Trigonal GeZnO2 from first principles

GeZnO2 was modelled from CdZnO2 (P3m1; itself made from ZnO by substitution) by replacing Cd by Ge.

The geometry is from PBEsol (our DFT code, 420 eV cutoff) under symmetry constraints. Single-point runs followed with the hybrid B3LYP (our DFT code). Values from the machine-learned potential MACE-MPA-0 follow a separate relaxation.

Computing times, on virtual CPUs of a shared Intel Xeon (Granite Rapids) server
Method | k-points | One run
PBEsol (our DFT code) | 9×9×2 | 94 s on 1 CPU
r2SCAN (our DFT code) | 9×9×2 | 5.5 min on 2 CPUs
B3LYP (our DFT code) | 5×5×1 | 3.3 min on 1 CPU
MACE-MPA-0 | n/a | under 1 s on 1 CPU
One run is the wall time to compute the 12-atom cell from scratch, at fixed geometry with those k-points, plus any analysis of its bands, orbitals and charges, which differs between methods.

A machine-learned potential finds that this structure, once disturbed, distorts and gains at least 108 meV per atom. The B3LYP k-mesh misses a band edge, which was reached by a step of 0.28 eV along the PBEsol bands.

Band gap (eV): PBEsol gives 0.19, B3LYP gives 1.65
Formation energy (eV/atom): PBEsol gives −1.063, MACE-MPA-0 gives −1.216
Volume per atom (Å³): PBEsol gives 14.27, MACE-MPA-0 gives 14.89
Highest TO phonon at Γ (cm⁻¹): PBEsol gives 540, MACE-MPA-0 gives 508

In VASP, PBEsol gives a band gap of 0.32 eV.

At 0 K, PBEsol finds it unstable, with imaginary vibration at the zone centre (down to 37i cm⁻¹).

The crystal is trigonal, P3m1 (No. 156), with a = 3.222 Å, c = 19.048 Å. Its sites are O 1b (1/3, 2/3, 0.2908), 1a (0, 0, 0.0908), 1b (1/3, 2/3, 0.6244), 1a (0, 0, 0.4919), 1b (1/3, 2/3, 0.9580), 1a (0, 0, 0.8258); Zn 1a (0, 0, 0.9736), 1b (1/3, 2/3, 0.5086), 1b (1/3, 2/3, 0.8433); Ge 1b (1/3, 2/3, 0.1397), 1a (0, 0, 0.3401), 1a (0, 0, 0.6737). Zn has 4 O at 1.88 to 2.23 Å; Ge has 3 O at 2.08 Å.